ZrTiMo2S8 (P-6m2)

This crystal was built from ZrWMo2S8 (P-6m2; itself made from MoS2 by substitution) by replacing W by Ti.

The geometry is from r2SCAN+D3(BJ) (VASP, 450 eV cutoff) under symmetry constraints. Single-point runs followed with the hybrid HSE06+D3(BJ) (VASP).

Computing times, on virtual CPUs of a shared Intel Xeon server
Method | k-points | One run
r2SCAN+D3(BJ) (VASP) | 11×11×1 | not given
r2SCAN+D3(BJ) (GPAW) | 11×11×1 | 2.8 min on 8 CPUs
MS-B86bl (VASP) | 11×11×1 | not given
HSE06+D3(BJ) (VASP) | 10×10×1 | not given
One run is the wall time to compute the 12-atom cell from scratch, at fixed geometry with those k-points, plus any analysis of its bands, orbitals and charges, which differs between methods. HSE06+D3(BJ) (VASP) takes its exact exchange from every second k-point along each axis.

The formation energy's elemental references include the S8 molecule. HSE06+D3(BJ) tends to make a metal's bands too wide and its moments too large, so a GGA is often nearer to measurement. The density of states is a broadened average over interpolated bands, and can be 20% or more from the value at the Fermi level itself.

Formation energy (eV/atom): r2SCAN+D3(BJ) gives −1.226
Volume per atom (Å³): r2SCAN+D3(BJ) gives 19.22
Density of states within 0.4 eV of E_F (states/eV per atom): r2SCAN+D3(BJ) gives 0.28, HSE06+D3(BJ) gives 0.20

It has no band gap in r2SCAN+D3(BJ), and the states at the Fermi level are mainly Ti d and Zr d. It has none in HSE06+D3(BJ) either.

{"space_group": "P-6m2 (No. 187)", "abc_angstrom": [3.303, 3.303, 24.413], "angles": [90, 90, 120], "sites": [["S", "2i", 0.6667, 0.3333, 0.1852], ["S", "2h", 0.3333, 0.6667, 0.0615], ["S", "2i", 0.6667, 0.3333, 0.309], ["S", "2h", 0.3333, 0.6667, 0.433], ["Zr", "1f", 0.6667, 0.3333, 0.5], ["Mo", "2h", 0.3333, 0.6667, 0.2471], ["Ti", "1e", 0.6667, 0.3333, 0]]}